Computed properties of AgInGeTe3S (P1)

AgInGeTe3S was built from AgInGeS4 (I-4) by replacing 75% of the S by Te in an ordered pattern.

The geometry is from PBEsol (our DFT code, 420 eV cutoff). Single-point runs followed with G0W0@PBEsol (VASP). Values from the machine-learned potential PET-OMat-S follow a separate relaxation.

Computing times, on virtual CPUs of a shared AMD EPYC server
Method | k-points | One run
PBEsol (our DFT code) | 6×6×6 | 2.8 min on 1 CPU
r2SCAN (our DFT code) | 6×6×6 | 2.5 min on 1 CPU
HSE06 (our DFT code) | 3×3×3 | 1.8 min on 1 CPU
LC-ωPBE (our DFT code) | 3×3×3 | 3.2 min on 1 CPU
G0W0@PBEsol (VASP) | 3×3×3 | not given
evGW0@r2SCAN (VASP) | 2×2×2 | not given
PET-OMat-S | n/a | under 1 s on 1 CPU
One run is the wall time to compute the 7-atom cell from scratch, at fixed geometry with those k-points, plus any analysis of its bands, orbitals and charges, which differs between methods.

The G0W0@PBEsol k-mesh misses a band edge, which was reached by a step of 0.22 eV along the PBEsol bands. Spin-orbit coupling is left out of the properties listed below, though the crystal holds Te. The formation energy's elemental references include the S8 molecule.

The crystal is triclinic (P1). Its primitive cell in POSCAR format:
AgInGeTe3S
1.0
-3.1492 3.0594 5.5314
3.2157 -3.2191 5.665
2.9985 3.0667 -5.6254
Te S Ge Ag In
3 1 1 1 1
Direct
0.0839 0.5967 0.9686
0.3908 0.3997 0.4975
0.6326 0.1216 0.0343
0.9032 0.8744 0.5015
0.2279 0.7604 0.5018
0.9937 0.9836 0.9677
0.5179 0.5137 0.0285

Method | Band gap (eV) | Formation energy (eV/atom) | Volume per atom (Å³) | Bulk modulus (GPa)
PBEsol | 0.79 | −0.174 | 30.42 | 26
G0W0@PBEsol | 1.44 | n/a | n/a | n/a
PET-OMat-S | n/a | −0.224 | 32.96 | 22

In PBEsol the gap is nearly direct; the valence edge is mainly Te p and S p; the conduction edge is mainly Te p and Ge s. The self-consistent evGW0@r2SCAN in the program VASP gives a band gap of 1.57 eV. LC-ωPBE typically makes a semiconductor's gap 4.5 eV too wide. The hybrid LC-ωPBE in our DFT code disagrees on the band gap, giving 5.68 eV.

At 0 K, PBEsol finds no imaginary vibration at the zone centre. Its PBEsol energy of mixing from AgInGeS4 and AgInGeTe4 in the I-4 structure is +11 meV/atom.